Crystal record: Sc2Au3In (P-3m1)

The starting structure is a calculated one from the Alexandria database (agm005797026).

How was it computed?
The geometry is from r2SCAN (our DFT code, 500 eV cutoff) under symmetry constraints. Single-point runs followed with the hybrid HSE06 (our DFT code). Values from PBEsol (our DFT code) follow a separate relaxation.

Computing times, on virtual CPUs of a shared AMD EPYC server
Method | k-points | One run
r2SCAN (our DFT code) | 8×8×3 | 71 s on 1 CPU
r2SCAN (VASP) | 8×8×3 | not given
PBEsol (our DFT code) | 8×8×3 | 41 s on 1 CPU
r2SCAN+SOC (our DFT code) | 8×8×3 | 1.9 min on 2 CPUs
mBEEF (VASP) | 8×8×3 | not given
HSE06 (our DFT code) | 8×8×3 | 2.5 min on 8 CPUs
One run is the wall time to compute the 12-atom cell from scratch, at fixed geometry with those k-points, plus any analysis of its bands, orbitals and charges, which differs between methods.

HSE06 tends to make a metal's bands too wide and its moments too large, so a GGA is often nearer to measurement. The density of states is a broadened average over interpolated bands, and can be 20% or more from the value at the Fermi level itself.

Where are the atoms?
{"space_group": "P-3m1 (No. 164)", "abc_angstrom": [4.76, 4.76, 11.818], "angles": [90, 90, 120], "sites": [["Sc", "1a", 0, 0, 0], ["Sc", "1b", 0, 0, 0.5], ["Sc", "2d", 0.3333, 0.6667, 0.1775], ["In", "2d", 0.6667, 0.3333, 0.3308], ["Au", "2c", 0, 0, 0.2372], ["Au", "2d", 0.3333, 0.6667, 0.4209], ["Au", "2d", 0.6667, 0.3333, 0.0632]]}

What does the calculation predict?
Formation energy (eV/atom): r2SCAN gives −0.774, PBEsol gives −0.737
Volume per atom (Å³): r2SCAN gives 19.33, PBEsol gives 18.85
Bulk modulus (GPa): PBEsol gives 114
Density of states within 0.4 eV of E_F (states/eV per atom): r2SCAN gives 0.48, HSE06 gives 0.40, PBEsol gives 0.51
Shear modulus (GPa): PBEsol gives 31
Debye temperature from elasticity (K): PBEsol gives 207

It has no band gap in r2SCAN. It has none in HSE06 either.

What is known of its stability?
At 0 K, PBEsol finds no imaginary vibration at the zone centre.